Relaxed structures: KMgF3

In KMgF3, every F atom was replaced by H or Cl. Each began in the structure of KMgF3, and the atoms and the lattice relaxed within its symmetry.

KMgF3 (Pm-3m), relaxed in SCAN (VASP):
{"group": "Pm-3m", "cell": {"a": 3.957}, "sites": [["F", "3d", 0, 0, 0.5], ["K", "1b", 0.5, 0.5, 0.5], ["Mg", "1a", 0, 0, 0]]}

KMgF3 (Pm-3m), relaxed in vdW-DF-cx (SIESTA):
{"group": "Pm-3m", "cell": {"a": 4.045}, "sites": [["F", "3d", 0, 0, 0.5], ["K", "1b", 0.5, 0.5, 0.5], ["Mg", "1a", 0, 0, 0]]}

KMgH3 (Pm-3m), relaxed in PBEsol (VASP):
{"group": "Pm-3m", "cell": {"a": 3.975}, "sites": [["H", "3d", 0, 0, 0.5], ["K", "1b", 0.5, 0.5, 0.5], ["Mg", "1a", 0, 0, 0]]}

KMgH3 (Pm-3m), relaxed in PBE (Quantum ESPRESSO):
{"group": "Pm-3m", "cell": {"a": 4.016}, "sites": [["H", "3d", 0, 0, 0.5], ["K", "1b", 0.5, 0.5, 0.5], ["Mg", "1a", 0, 0, 0]]}

KMgH3 (Pm-3m), relaxed in SCAN (VASP):
{"group": "Pm-3m", "cell": {"a": 3.975}, "sites": [["H", "3d", 0, 0, 0.5], ["K", "1b", 0.5, 0.5, 0.5], ["Mg", "1a", 0, 0, 0]]}

KMgH3 (Pm-3m), relaxed in vdW-DF-cx (SIESTA):
{"group": "Pm-3m", "cell": {"a": 4.038}, "sites": [["H", "3d", 0, 0, 0.5], ["K", "1b", 0.5, 0.5, 0.5], ["Mg", "1a", 0, 0, 0]]}

KMgCl3 (Pm-3m), unstable to distortion according to a learned potential, relaxed in PBEsol (VASP):
{"group": "Pm-3m", "cell": {"a": 4.939}, "sites": [["Cl", "3d", 0, 0, 0.5], ["K", "1b", 0.5, 0.5, 0.5], ["Mg", "1a", 0, 0, 0]]}

KMgCl3 (Pm-3m), unstable to distortion according to a learned potential, relaxed in PBE (Quantum ESPRESSO):
{"group": "Pm-3m", "cell": {"a": 5.016}, "sites": [["Cl", "3d", 0, 0, 0.5], ["K", "1b", 0.5, 0.5, 0.5], ["Mg", "1a", 0, 0, 0]]}

KMgCl3 (Pm-3m), unstable to distortion according to a learned potential, relaxed in SCAN (VASP):
{"group": "Pm-3m", "cell": {"a": 4.939}, "sites": [["Cl", "3d", 0, 0, 0.5], ["K", "1b", 0.5, 0.5, 0.5], ["Mg", "1a", 0, 0, 0]]}

KMgCl3 (Pm-3m), unstable to distortion according to a learned potential, relaxed in vdW-DF-cx (SIESTA):
{"group": "Pm-3m", "cell": {"a": 5.003}, "sites": [["Cl", "3d", 0, 0, 0.5], ["K", "1b", 0.5, 0.5, 0.5], ["Mg", "1a", 0, 0, 0]]}
